Relaxed structures: MgIn2Se4

In MgIn2Se4, every Mg atom was replaced by Ca, Zn or Cd. Each began in the structure of MgIn2Se4, and the atoms and the lattice relaxed within its symmetry.

MgIn2Se4 (P-42m), relaxed in PBEsol (VASP):
{"group": "P-42m", "cell": {"a": 5.776, "c": 5.84}, "sites": [["In", "2f", 0, 0.5, 0.5], ["Mg", "1a", 0, 0, 0], ["Se", "4n", 0.2719, 0.2719, 0.2248]]}

MgIn2Se4 (P-42m), relaxed in PBEsol+D3(BJ) (GPAW):
{"group": "P-42m", "cell": {"a": 5.699, "c": 5.684}, "sites": [["In", "2f", 0, 0.5, 0.5], ["Mg", "1a", 0, 0, 0], ["Se", "4n", 0.2764, 0.2764, 0.2182]]}

MgIn2Se4 (P-42m), relaxed in r2SCAN (GPAW):
{"group": "P-42m", "cell": {"a": 5.809, "c": 5.932}, "sites": [["In", "2f", 0, 0.5, 0.5], ["Mg", "1a", 0, 0, 0], ["Se", "4n", 0.2666, 0.2666, 0.2309]]}

MgIn2Se4 (P-42m), relaxed in B3LYP (VASP):
{"group": "P-42m", "cell": {"a": 5.926, "c": 6.054}, "sites": [["In", "2f", 0, 0.5, 0.5], ["Mg", "1a", 0, 0, 0], ["Se", "4n", 0.2611, 0.2611, 0.2352]]}

MgIn2Se4 (P-42m), relaxed in LDA (SIESTA):
{"group": "P-42m", "cell": {"a": 5.729, "c": 5.739}, "sites": [["In", "2f", 0, 0.5, 0.5], ["Mg", "1a", 0, 0, 0], ["Se", "4n", 0.2762, 0.2762, 0.219]]}

CaIn2Se4 (P-42m), relaxed in PBEsol+D3(BJ) (GPAW):
{"group": "P-42m", "cell": {"a": 5.695, "c": 6.419}, "sites": [["Ca", "1a", 0, 0, 0], ["In", "2f", 0, 0.5, 0.5], ["Se", "4n", 0.2811, 0.2811, 0.251]]}

CaIn2Se4 (P-42m), relaxed in r2SCAN (GPAW):
{"group": "P-42m", "cell": {"a": 5.802, "c": 6.736}, "sites": [["Ca", "1a", 0, 0, 0], ["In", "2f", 0, 0.5, 0.5], ["Se", "4n", 0.2705, 0.2705, 0.2633]]}

CaIn2Se4 (P-42m), relaxed in B3LYP (VASP):
{"group": "P-42m", "cell": {"a": 5.93, "c": 6.837}, "sites": [["Ca", "1a", 0, 0, 0], ["In", "2f", 0, 0.5, 0.5], ["Se", "4n", 0.2659, 0.2659, 0.2663]]}

CaIn2Se4 (P-42m), relaxed in HSE06 (VASP):
{"group": "P-42m", "cell": {"a": 5.814, "c": 6.781}, "sites": [["Ca", "1a", 0, 0, 0], ["In", "2f", 0, 0.5, 0.5], ["Se", "4n", 0.2687, 0.2687, 0.266]]}

ZnIn2Se4 (P-42m), relaxed in PBEsol+D3(BJ) (GPAW):
{"group": "P-42m", "cell": {"a": 5.649, "c": 5.543}, "sites": [["In", "2f", 0, 0.5, 0.5], ["Se", "4n", 0.2697, 0.2697, 0.2072], ["Zn", "1a", 0, 0, 0]]}

ZnIn2Se4 (P-42m), relaxed in r2SCAN (GPAW):
{"group": "P-42m", "cell": {"a": 5.791, "c": 5.691}, "sites": [["In", "2f", 0, 0.5, 0.5], ["Se", "4n", 0.261, 0.261, 0.2177], ["Zn", "1a", 0, 0, 0]]}

ZnIn2Se4 (P-42m), relaxed in B3LYP (VASP):
{"group": "P-42m", "cell": {"a": 5.917, "c": 5.843}, "sites": [["In", "2f", 0, 0.5, 0.5], ["Se", "4n", 0.2581, 0.2581, 0.2246], ["Zn", "1a", 0, 0, 0]]}

ZnIn2Se4 (P-42m), relaxed in LDA (SIESTA):
{"group": "P-42m", "cell": {"a": 5.69, "c": 5.536}, "sites": [["In", "2f", 0, 0.5, 0.5], ["Se", "4n", 0.2693, 0.2693, 0.2057], ["Zn", "1a", 0, 0, 0]]}

CdIn2Se4 (P-42m), relaxed in PBEsol (VASP):
{"group": "P-42m", "cell": {"a": 5.782, "c": 5.92}, "sites": [["Cd", "1a", 0, 0, 0], ["In", "2f", 0, 0.5, 0.5], ["Se", "4n", 0.2771, 0.2771, 0.2289]]}

CdIn2Se4 (P-42m), relaxed in PBEsol+D3(BJ) (GPAW):
{"group": "P-42m", "cell": {"a": 5.697, "c": 5.764}, "sites": [["Cd", "1a", 0, 0, 0], ["In", "2f", 0, 0.5, 0.5], ["Se", "4n", 0.2817, 0.2817, 0.2221]]}

CdIn2Se4 (P-42m), relaxed in r2SCAN (GPAW):
{"group": "P-42m", "cell": {"a": 5.826, "c": 6.014}, "sites": [["Cd", "1a", 0, 0, 0], ["In", "2f", 0, 0.5, 0.5], ["Se", "4n", 0.2724, 0.2724, 0.2355]]}

CdIn2Se4 (P-42m), relaxed in B3LYP (VASP):
{"group": "P-42m", "cell": {"a": 5.951, "c": 6.196}, "sites": [["Cd", "1a", 0, 0, 0], ["In", "2f", 0, 0.5, 0.5], ["Se", "4n", 0.2676, 0.2676, 0.2426]]}

CdIn2Se4 (P-42m), relaxed in HSE06 (VASP):
{"group": "P-42m", "cell": {"a": 5.834, "c": 6.07}, "sites": [["Cd", "1a", 0, 0, 0], ["In", "2f", 0, 0.5, 0.5], ["Se", "4n", 0.2707, 0.2707, 0.2391]]}

CdIn2Se4 (P-42m), held on the lattice of MgIn2Se4, relaxed in PBEsol (VASP):
{"group": "P-42m", "cell": {"a": 5.776, "c": 5.84}, "sites": [["Cd", "1a", 0, 0, 0], ["In", "2f", 0, 0.5, 0.5], ["Se", "4n", 0.2785, 0.2785, 0.2262]]}

CdIn2Se4 (P-42m), held on the lattice of MgIn2Se4, relaxed in PBEsol+D3(BJ) (GPAW):
{"group": "P-42m", "cell": {"a": 5.699, "c": 5.684}, "sites": [["Cd", "1a", 0, 0, 0], ["In", "2f", 0, 0.5, 0.5], ["Se", "4n", 0.2827, 0.2827, 0.2197]]}

CdIn2Se4 (P-42m), held on the lattice of MgIn2Se4, relaxed in r2SCAN (GPAW):
{"group": "P-42m", "cell": {"a": 5.808, "c": 5.932}, "sites": [["Cd", "1a", 0, 0, 0], ["In", "2f", 0, 0.5, 0.5], ["Se", "4n", 0.2741, 0.2741, 0.2327]]}

CdIn2Se4 (P-42m), held on the lattice of MgIn2Se4, relaxed in B3LYP (VASP):
{"group": "P-42m", "cell": {"a": 5.924, "c": 6.057}, "sites": [["Cd", "1a", 0, 0, 0], ["In", "2f", 0, 0.5, 0.5], ["Se", "4n", 0.2704, 0.2704, 0.238]]}

CdIn2Se4 (P-42m), held on the lattice of MgIn2Se4, relaxed in HSE06 (VASP):
{"group": "P-42m", "cell": {"a": 5.82, "c": 5.949}, "sites": [["Cd", "1a", 0, 0, 0], ["In", "2f", 0, 0.5, 0.5], ["Se", "4n", 0.2731, 0.2731, 0.2351]]}
